Monoclinic CuAgGe4P6 from first principles

CuAgGe4P6 was built from CuGe2P3 (Imm2) by replacing 50% of the Cu by Ag in an ordered pattern.

How was it computed?
The geometry is from r2SCAN (our DFT code, 500 eV cutoff) under symmetry constraints. Values from PBEsol (our DFT code) and the machine-learned potential MACE-MPA-0 follow a separate relaxation.

Computing times, on virtual CPUs of a shared AMD EPYC server
Method | k-points | One run
r2SCAN (our DFT code) | 6×6×5 | 3.1 min on 1 CPU
PBEsol (our DFT code) | 6×6×5 | 2.4 min on 1 CPU
r2SCAN+D3(BJ) (our DFT code) | 6×6×5 | 1.7 min on 1 CPU
HSE06 (our DFT code) | 6×6×5 | 2 min on 8 CPUs
HSEsol (our DFT code) | 6×6×5 | 2.1 min on 8 CPUs
MACE-MPA-0 | n/a | under 1 s on 1 CPU
One run is the wall time to compute the 12-atom cell from scratch, at fixed geometry with those k-points, plus any analysis of its bands, orbitals and charges, which differs between methods.

The formation energy's elemental references include orthorhombic P. The density of states is a broadened average over interpolated bands, and can be 20% or more from the value at the Fermi level itself.

Where are the atoms?
The crystal is monoclinic (Cm). Its primitive cell in extended XYZ format, in Å:
12
Lattice="1.9107 -5.7297 2.7442 -1.9107 -5.7297 -2.7442 3.8181 0 -5.4861" pbc="T T T"
P 0.101 -5.73 -1.414
P 3.713 -5.73 -1.395
P -0.009 -1.976 -1.444
P 1.92 -7.576 -4.123
P -0.009 -9.483 -1.444
P 1.92 -3.883 -4.123
Ag 1.903 -5.73 2.722
Cu 1.912 -5.73 -2.785
Ge 1.912 -9.565 -2.83
Ge 0 -3.874 -0.094
Ge 0 -7.585 -0.094
Ge 1.912 -1.895 -2.83

What does the calculation predict?
Property | Method and value
Formation energy (eV/atom) | r2SCAN gives −0.066, PBEsol gives −0.048, MACE-MPA-0 gives −0.046
Volume per atom (Å³) | r2SCAN gives 20.02, PBEsol gives 19.82, MACE-MPA-0 gives 20.05
Bulk modulus (GPa) | PBEsol gives 83, MACE-MPA-0 gives 70
Density of states within 0.4 eV of E_F (states/eV per atom) | r2SCAN gives 0.11, PBEsol gives 0.14

It has no band gap in r2SCAN. VdW-DF2 in the program VASP disagrees on the volume per atom, giving 22.68 Å³.

What is known of its stability?
At 0 K, r2SCAN finds no imaginary vibration at the zone centre. Its r2SCAN energy of mixing from CuGe2P3 and AgGe2P3 in the Imm2 structure is +9 meV/atom.